Computed properties of InCdBiBr5Cl (P1)

This crystal was built from TlCdSbCl6 (P312) by replacing Sb by Bi, then replacing Tl by In, then replacing 83.3% of the Cl by Br in an ordered pattern.

Our DFT code relaxed the cell in HSE06, with our DFT code's soft PAW datasets, plane waves to 420 eV, Gaussian smearing of 0.02 eV. A copy was also relaxed with r2SCAN (our DFT code) and r2SCAN+SOC (our DFT code).

Computing times, on virtual CPUs of a shared AMD EPYC server
Method | k-points | One run
HSE06 (our DFT code) | 4×4×4 | 2.3 min on 2 CPUs
r2SCAN (our DFT code) | 4×4×4 | 2.1 min on 1 CPU
r2SCAN+SOC (our DFT code) | 4×4×4 | 3.3 min on 2 CPUs
DD-r2SCANH (VASP) | 3×3×2 | not given
One run is the wall time to compute the 9-atom cell from scratch, at fixed geometry with those k-points, plus any analysis of its bands, orbitals and charges, which differs between methods. One run of DD-r2SCANH (VASP) leaves out the run for its permittivity.

The formation energy's elemental references include the Br2 molecule.

Band gap (eV): HSE06 gives 3.47, r2SCAN gives 2.77, r2SCAN+SOC gives 1.74
Formation energy (eV/atom): HSE06 gives −0.938, r2SCAN gives −1.038, r2SCAN+SOC gives −0.992
Volume per atom (Å³): HSE06 gives 36.71, r2SCAN gives 35.53, r2SCAN+SOC gives 35.50
Harmonic-mean electron mass (m_e): r2SCAN gives 0.971, r2SCAN+SOC gives 1.053

In HSE06 the gap is indirect.

At 0 K, HSE06 finds no imaginary vibration at the zone centre.

data_InCdBiBr5Cl
_symmetry_space_group_name_H-M 'P1'
_symmetry_Int_Tables_number 1
_cell_length_a 7.222
_cell_length_b 7.222
_cell_length_c 7.268
_cell_angle_alpha 91.01
_cell_angle_beta 90.99
_cell_angle_gamma 119.31
loop_
_atom_site_label
_atom_site_fract_x
_atom_site_fract_y
_atom_site_fract_z
Br1 0.3607 0.3524 0.2769
Br2 0.6382 0.0014 0.282
Br3 0.9865 0.6301 0.2822
Br4 0.0027 0.3763 0.7306
Br5 0.3836 0.0201 0.7305
Cl1 0.6381 0.631 0.7073
Cd1 0.6687 0.3361 0.5038
Bi1 0.3364 0.6683 0.5019
In1 0.985 0.9843 0.9848